Tetragonal Hg4STe3 from first principles

Hg4STe3 was derived from Cd4STe3 (P-4m2; itself made from CdTe by substitution) by replacing Cd by Hg.

Method
Structure relaxed by PBE in the program VASP. Relaxed separately: the machine-learned potential PET-MAD-S 1.6.

Computing times, on virtual CPUs of a shared server
Method | k-points | One run
PBE (VASP) | 6×6×2 | 1.9 min on 1 CPU
r2SCAN (VASP) | 6×6×2 | 6 min on 2 CPUs
PET-MAD-S 1.6 | n/a | under 1 s on 1 CPU
One run is the wall time to compute the 8-atom cell from scratch, at fixed geometry with those k-points, plus any analysis of its bands, orbitals and charges, which differs between methods.

The formation energy's elemental references include the S8 molecule.

Properties
Formation energy (eV/atom): PBE gives −0.135, PET-MAD-S 1.6 gives −0.196
Volume per atom (Å³): PBE gives 34.24, PET-MAD-S 1.6 gives 33.02
Bulk modulus (GPa): PBE gives 37, PET-MAD-S 1.6 gives 42
Highest TO phonon at Γ (cm⁻¹): PBE gives 196, PET-MAD-S 1.6 gives 203

It has no band gap in PBE. The force field Stillinger-Weber disagrees on the highest TO phonon at Γ, giving 324 cm⁻¹.

Stability
At 0 K, PBE finds no imaginary vibration at the zone centre.

Structure
The crystal is tetragonal (P-4m2). Its primitive cell in POSCAR format:
Hg4STe3
1.0
4.6036 0 0
0 4.6036 0
0 0 12.9253
S Hg Te
1 4 3
Direct
0.5 0.5 0
0.5 0 0.6324
0 0.5 0.8949
0.5 0 0.1051
0 0.5 0.3676
0 0 0.2361
0.5 0.5 0.5
0 0 0.7639